Crystal record: CaLa2As2 (P4/mbm)

The starting structure is a calculated one from the Alexandria database (agm002966462).

How was it computed?
r2SCAN: meta-GGA DFT (our DFT code), gave the structure
HSE06: hybrid DFT (our DFT code), at the r2SCAN geometry
PBEsol: plane-wave DFT (our DFT code), relaxed for itself
PET-OMat-S: machine-learned potential, relaxed for itself

Computing times, on virtual CPUs of a shared AMD EPYC server
Method | k-points | One run
r2SCAN (our DFT code) | 4×4×7 | 52 s on 1 CPU
r2SCAN (VASP) | 4×4×7 | not given
PBEsol (our DFT code) | 4×4×7 | 34 s on 1 CPU
r2SCAN-L (VASP) | 4×4×7 | not given
r2SCAN+D3(BJ) (our DFT code) | 4×4×7 | 30 s on 1 CPU
OFR2 (VASP) | 4×4×7 | not given
HSE06 (our DFT code) | 4×4×7 | 59 s on 6 CPUs
PET-OMat-S | n/a | under 1 s on 1 CPU
One run is the wall time to compute the 10-atom cell from scratch, at fixed geometry with those k-points, plus any analysis of its bands, orbitals and charges, which differs between methods.

HSE06 tends to make a metal's bands too wide and its moments too large, so a GGA is often nearer to measurement. The density of states is a broadened average over interpolated bands, and can be 20% or more from the value at the Fermi level itself.

Where are the atoms?
The crystal is tetragonal (P4/mbm). Its primitive cell in extended XYZ format, in Å:
10
Lattice="8.1458 0 0 0 8.1458 0 0 0 4.2121" pbc="T T T"
Ca 0 0 0
Ca 4.073 4.073 0
As 2.799 6.872 0
As 5.347 1.274 0
As 1.274 2.799 0
As 6.872 5.347 0
La 1.236 5.309 2.106
La 6.909 2.837 2.106
La 2.837 1.236 2.106
La 5.309 6.909 2.106

What does the calculation predict?
Property | r2SCAN | HSE06 | PBEsol | PET-OMat-S
Formation energy (eV/atom) | −1.453 | n/a | −1.255 | −1.235
Volume per atom (Å³) | 27.95 | n/a | 26.70 | 27.96
Bulk modulus (GPa) | n/a | n/a | 63 | 53
Density of states at E_F (states/eV per atom) | 0.34 | 0.21 | 0.52 | n/a
Shear modulus (GPa) | n/a | n/a | 39 | 34
Debye temperature from elasticity (K) | n/a | n/a | 288 | 270
Highest phonon at Γ (cm⁻¹) | n/a | n/a | 190 | 176

It has no band gap in r2SCAN. It has none in HSE06 either. LDA in the program GPAW has no result, as it didn't converge within the allowed steps.

What is known of its stability?
At 0 K, PBEsol finds no imaginary vibration at the zone centre.